Relaxed structures: Ga3Al2P2As3

The amount of Ge in Ga3Al2P2As3 was varied, by putting it in place of one Ga atom (next to 2 As and 2 P) in cells of 40 and 20 atoms. In each cell the atoms and the lattice relaxed.

Ga3Al2P2As3 (C2), relaxed in PBEsol (our DFT code):
{"group": "C2", "cell": {"a": 12.469, "b": 5.579, "c": 8.817, "beta": 134.96}, "sites": [["Al", "4c", 0.107, 0.3004, 0.8089], ["As", "2b", 0, 0.5507, 0.5], ["As", "4c", 0.0979, 0.0495, 0.2963], ["Ga", "2a", 0, 0.7848, 0], ["Ga", "4c", 0.2026, 0.8074, 0.6066], ["P", "4c", 0.1996, 0.55, 0.0985]]}

Ga3Al2P2As3 (C2), relaxed in r2SCAN+SOC (our DFT code):
{"group": "C2", "cell": {"a": 12.487, "b": 5.587, "c": 8.83, "beta": 134.96}, "sites": [["Al", "4c", 0.1067, 0.3004, 0.8086], ["As", "2b", 0, 0.5501, 0.5], ["As", "4c", 0.0979, 0.0498, 0.2965], ["Ga", "2a", 0, 0.7854, 0], ["Ga", "4c", 0.2024, 0.8071, 0.6063], ["P", "4c", 0.1997, 0.5499, 0.0983]]}

Ga3Al2P2As3 (C2), relaxed in LDA (CP2K):
{"group": "C2", "cell": {"a": 12.38, "b": 5.54, "c": 8.755, "beta": 134.95}, "sites": [["Al", "4c", 0.1068, 0.3004, 0.8087], ["As", "2b", 0, 0.55, 0.5], ["As", "4c", 0.0977, 0.0498, 0.2962], ["Ga", "2a", 0, 0.7845, 0], ["Ga", "4c", 0.2026, 0.8076, 0.6067], ["P", "4c", 0.1997, 0.55, 0.0981]]}

Ge substituting for Ga (next to 2 As and 2 P) in Ga3Al2P2As3 (C2), 8.33% Ge, relaxed in r2SCAN (our DFT code):
{"group": "C2", "cell": {"a": 17.679, "b": 11.191, "c": 12.5, "beta": 134.85}, "sites": [["Al", "4c", 0.2007, 0.1505, 0.105], ["Al", "4c", 0.2025, 0.6504, 0.107], ["Al", "4c", 0.2036, 0.9008, 0.6089], ["Al", "4c", 0.2036, 0.3992, 0.6073], ["As", "4c", 0.0497, 0.025, 0.9015], ["As", "4c", 0.0506, 0.2757, 0.4026], ["As", "4c", 0.0508, 0.7783, 0.4007], ["As", "4c", 0.0512, 0.5249, 0.9031], ["As", "4c", 0.2499, 0.2747, 0], ["As", "4c", 0.2499, 0.5245, 0.4995], ["Ga", "2a", 0, 0.3927, 0], ["Ga", "2a", 0, 0.8925, 0], ["Ga", "2b", 0, 0.1431, 0.5], ["Ga", "4c", 0.1004, 0.6518, 0.2968], ["Ga", "4c", 0.101, 0.4028, 0.7984], ["Ga", "4c", 0.1011, 0.1532, 0.2985], ["Ga", "4c", 0.1024, 0.9047, 0.7993], ["Ge", "2b", 0, 0.6417, 0.5], ["P", "4c", 0.1501, 0.7748, 0.1995], ["P", "4c", 0.1502, 0.2753, 0.1996], ["P", "4c", 0.1505, 0.0257, 0.6996], ["P", "4c", 0.1552, 0.5227, 0.7055]]}

Ge substituting for Ga (next to 2 As and 2 P) in Ga3Al2P2As3 (C2), 8.33% Ge, relaxed in PBEsol (our DFT code):
{"group": "C2", "cell": {"a": 17.672, "b": 11.163, "c": 12.502, "beta": 134.96}, "sites": [["Al", "4c", 0.2015, 0.1511, 0.1057], ["Al", "4c", 0.2027, 0.6503, 0.1077], ["Al", "4c", 0.2031, 0.4, 0.6066], ["Al", "4c", 0.2038, 0.9005, 0.6098], ["As", "4c", 0.0504, 0.024, 0.9022], ["As", "4c", 0.0505, 0.275, 0.4027], ["As", "4c", 0.0506, 0.525, 0.903], ["As", "4c", 0.0507, 0.7763, 0.4005], ["As", "4c", 0.2487, 0.0246, 0.4991], ["As", "4c", 0.2493, 0.2753, 0.9987], ["Ga", "2a", 0, 0.3925, 0], ["Ga", "2a", 0, 0.8922, 0], ["Ga", "2b", 0, 0.1424, 0.5], ["Ga", "4c", 0.0997, 0.4037, 0.7972], ["Ga", "4c", 0.1001, 0.1534, 0.2969], ["Ga", "4c", 0.1017, 0.6514, 0.2971], ["Ga", "4c", 0.1027, 0.9045, 0.7994], ["Ge", "2b", 0, 0.6429, 0.5], ["P", "4c", 0.1498, 0.2747, 0.1992], ["P", "4c", 0.1502, 0.0254, 0.6995], ["P", "4c", 0.1504, 0.7755, 0.1996], ["P", "4c", 0.152, 0.5245, 0.7017]]}

Ge substituting for Ga (next to 2 As and 2 P) in Ga3Al2P2As3 (C2), 8.33% Ge, relaxed in r2SCAN+SOC (our DFT code):
{"group": "C2", "cell": {"a": 17.681, "b": 11.189, "c": 12.501, "beta": 134.85}, "sites": [["Al", "4c", 0.2007, 0.1505, 0.105], ["Al", "4c", 0.2025, 0.6503, 0.107], ["Al", "4c", 0.2035, 0.9008, 0.6088], ["Al", "4c", 0.2037, 0.3993, 0.6073], ["As", "4c", 0.0497, 0.025, 0.9014], ["As", "4c", 0.0506, 0.2757, 0.4026], ["As", "4c", 0.0508, 0.7782, 0.4006], ["As", "4c", 0.0513, 0.5248, 0.9031], ["As", "4c", 0.2499, 0.2747, 0], ["As", "4c", 0.2499, 0.5247, 0.4996], ["Ga", "2a", 0, 0.3926, 0], ["Ga", "2a", 0, 0.8925, 0], ["Ga", "2b", 0, 0.1431, 0.5], ["Ga", "4c", 0.1004, 0.6519, 0.2967], ["Ga", "4c", 0.101, 0.4027, 0.7984], ["Ga", "4c", 0.1011, 0.1532, 0.2985], ["Ga", "4c", 0.1024, 0.9047, 0.7993], ["Ge", "2b", 0, 0.6416, 0.5], ["P", "4c", 0.1501, 0.7748, 0.1995], ["P", "4c", 0.1502, 0.2753, 0.1996], ["P", "4c", 0.1505, 0.0257, 0.6996], ["P", "4c", 0.1553, 0.5228, 0.7055]]}

Ge substituting for Ga (next to 2 As and 2 P) in Ga3Al2P2As3 (C2), 8.33% Ge, relaxed in LDA (CP2K):
{"group": "C2", "cell": {"a": 17.528, "b": 11.101, "c": 12.395, "beta": 134.92}, "sites": [["Al", "4c", 0.2014, 0.1508, 0.1055], ["Al", "4c", 0.2025, 0.6502, 0.1074], ["Al", "4c", 0.2032, 0.3999, 0.6065], ["Al", "4c", 0.2037, 0.9006, 0.6095], ["As", "4c", 0.0506, 0.0242, 0.9026], ["As", "4c", 0.0507, 0.2752, 0.4028], ["As", "4c", 0.0508, 0.777, 0.401], ["As", "4c", 0.0509, 0.5251, 0.9032], ["As", "4c", 0.249, 0.0242, 0.4994], ["As", "4c", 0.2494, 0.2751, 0.9988], ["Ga", "2a", 0, 0.3923, 0], ["Ga", "2a", 0, 0.8919, 0], ["Ga", "2b", 0, 0.1421, 0.5], ["Ga", "4c", 0.0998, 0.4038, 0.7971], ["Ga", "4c", 0.1003, 0.1532, 0.297], ["Ga", "4c", 0.1014, 0.6514, 0.2972], ["Ga", "4c", 0.1027, 0.9048, 0.7993], ["Ge", "2b", 0, 0.6424, 0.5], ["P", "4c", 0.1501, 0.2749, 0.1993], ["P", "4c", 0.1506, 0.7753, 0.1999], ["P", "4c", 0.1507, 0.0255, 0.6997], ["P", "4c", 0.1525, 0.5244, 0.702]]}

Ge substituting for Ga (next to 2 As and 2 P) in Ga3Al2P2As3 (C2), 16.7% Ge, relaxed in r2SCAN (our DFT code):
20
Lattice="6.2827 -2.768 -0.0048 0.0122 2.8059 6.2578 -6.3238 -5.6171 6.2481" pbc="T T T"
Al 3.711 -1.12 1.191
As 5.643 -2.485 1.852
As 3.142 -5.296 3.136
Ga -1.275 -1.074 3.8
As 0.661 -2.479 4.375
Al -3.784 -3.932 5.048
Al 2.558 -1.083 5.058
P -1.98 -5.359 5.617
P 4.399 -2.477 5.641
Ge -0.027 -4.003 6.237
Ga 0.008 1.609 6.259
P 1.925 -5.304 6.883
P 1.894 0.295 6.866
Al -2.546 -1.101 7.451
As -0.637 -2.483 8.135
Ga -5.063 -3.89 8.721
Ga 1.287 -1.07 8.704
As -3.188 -5.324 9.357
Ga -1.318 -3.897 10.027
As 0.597 -5.289 10.65

Ge substituting for Ga (next to 2 As and 2 P) in Ga3Al2P2As3 (C2), 16.7% Ge, relaxed in PBEsol (our DFT code):
20
Lattice="6.269 -2.7581 -0.011 0.0111 2.8074 6.2473 -6.3202 -5.6063 6.2326" pbc="T T T"
Al 3.706 -1.113 1.185
As 5.632 -2.481 1.845
As 3.132 -5.282 3.124
Ga -1.278 -1.07 3.797
As 0.657 -2.476 4.363
Al -3.783 -3.923 5.04
Al 2.551 -1.073 5.05
P -1.961 -5.337 5.602
P 4.39 -2.463 5.623
Ge -0.036 -3.986 6.216
Ga 0.005 1.607 6.25
P 1.895 -5.281 6.861
P 1.889 0.307 6.852
Al -2.556 -1.092 7.429
As -0.641 -2.476 8.107
Ga -5.069 -3.877 8.701
Ga 1.278 -1.061 8.679
As -3.193 -5.303 9.332
Ga -1.324 -3.882 10.002
As 0.587 -5.273 10.627

Ge substituting for Ga (next to 2 As and 2 P) in Ga3Al2P2As3 (C2), 16.7% Ge, relaxed in r2SCAN+SOC (our DFT code):
20
Lattice="6.28 -2.7709 -0.002 0.0111 2.8 6.2545 -6.3189 -5.6244 6.2544" pbc="T T T"
Al 3.709 -1.119 1.194
As 5.64 -2.487 1.853
As 3.142 -5.302 3.141
Ga -1.272 -1.075 3.797
As 0.659 -2.487 4.375
Al -3.78 -3.936 5.051
Al 2.557 -1.093 5.058
P -1.985 -5.366 5.626
P 4.397 -2.488 5.644
Ge -0.026 -4.013 6.241
Ga 0.007 1.604 6.255
P 1.926 -5.318 6.891
P 1.89 0.286 6.865
Al -2.542 -1.112 7.451
As -0.637 -2.495 8.141
Ga -5.057 -3.9 8.725
Ga 1.29 -1.081 8.701
As -3.185 -5.334 9.369
Ga -1.315 -3.905 10.034
As 0.597 -5.302 10.656

Ge substituting for Ga (next to 2 As and 2 P) in Ga3Al2P2As3 (C2), 16.7% Ge, relaxed in LDA (CP2K):
20
Lattice="6.2233 -2.735 -0.012 0.011 2.7862 6.2042 -6.277 -5.5634 6.1893" pbc="T T T"
Al 3.682 -1.101 1.179
As 5.589 -2.461 1.832
As 3.109 -5.246 3.099
Ga -1.271 -1.064 3.773
As 0.653 -2.458 4.334
Al -3.758 -3.891 5.003
Al 2.53 -1.063 5.013
P -1.945 -5.288 5.568
P 4.353 -2.442 5.585
Ge -0.037 -3.95 6.172
Ga 0.004 1.592 6.207
P 1.875 -5.234 6.807
P 1.881 0.308 6.803
Al -2.539 -1.085 7.377
As -0.64 -2.459 8.046
Ga -5.037 -3.846 8.638
Ga 1.267 -1.053 8.615
As -3.173 -5.263 9.268
Ga -1.315 -3.851 9.936
As 0.585 -5.23 10.555
